Relaxed structures: PbSnSTe

In PbSnSTe, one Te atom in 7 was replaced by As or I. All runs used one cell of 28 atoms, in which the atoms and the lattice relaxed.

As substituting for Te in PbSnSTe (R3m), 1 in 7, relaxed in PBE:
{"group": "R3", "cell": {"a": 11.538, "c": 21.492}, "sites": [["As", "3a", 0, 0, 0.8968], ["Pb", "3a", 0, 0, 0.1317], ["Pb", "9b", 0.0479, 0.2303, 0.8009], ["Pb", "9b", 0.1407, 0.7161, 0.1304], ["S", "3a", 0, 0, 0.3952], ["S", "9b", 0.0435, 0.2358, 0.0607], ["S", "9b", 0.1491, 0.7183, 0.3941], ["Sn", "3a", 0, 0, 0.6507], ["Sn", "9b", 0.0503, 0.2421, 0.3176], ["Sn", "9b", 0.16, 0.7108, 0.6408], ["Te", "9b", 0.048, 0.2382, 0.5643], ["Te", "9b", 0.1427, 0.7132, 0.8996]]}

I substituting for Te in PbSnSTe (R3m), 1 in 7, relaxed in PBE:
{"group": "R3", "cell": {"a": 11.668, "c": 21.666}, "sites": [["I", "3a", 0, 0, 0.1058], ["Pb", "3a", 0, 0, 0.871], ["Pb", "9b", 0.0463, 0.8118, 0.5342], ["Pb", "9b", 0.1337, 0.4163, 0.8689], ["S", "3a", 0, 0, 0.6085], ["S", "9b", 0.0397, 0.8014, 0.2751], ["S", "9b", 0.1393, 0.4229, 0.6074], ["Sn", "3a", 0, 0, 0.3496], ["Sn", "9b", 0.0508, 0.7937, 0.0135], ["Sn", "9b", 0.14, 0.4325, 0.35], ["Te", "9b", 0.0483, 0.8111, 0.771], ["Te", "9b", 0.1434, 0.43, 0.1015]]}
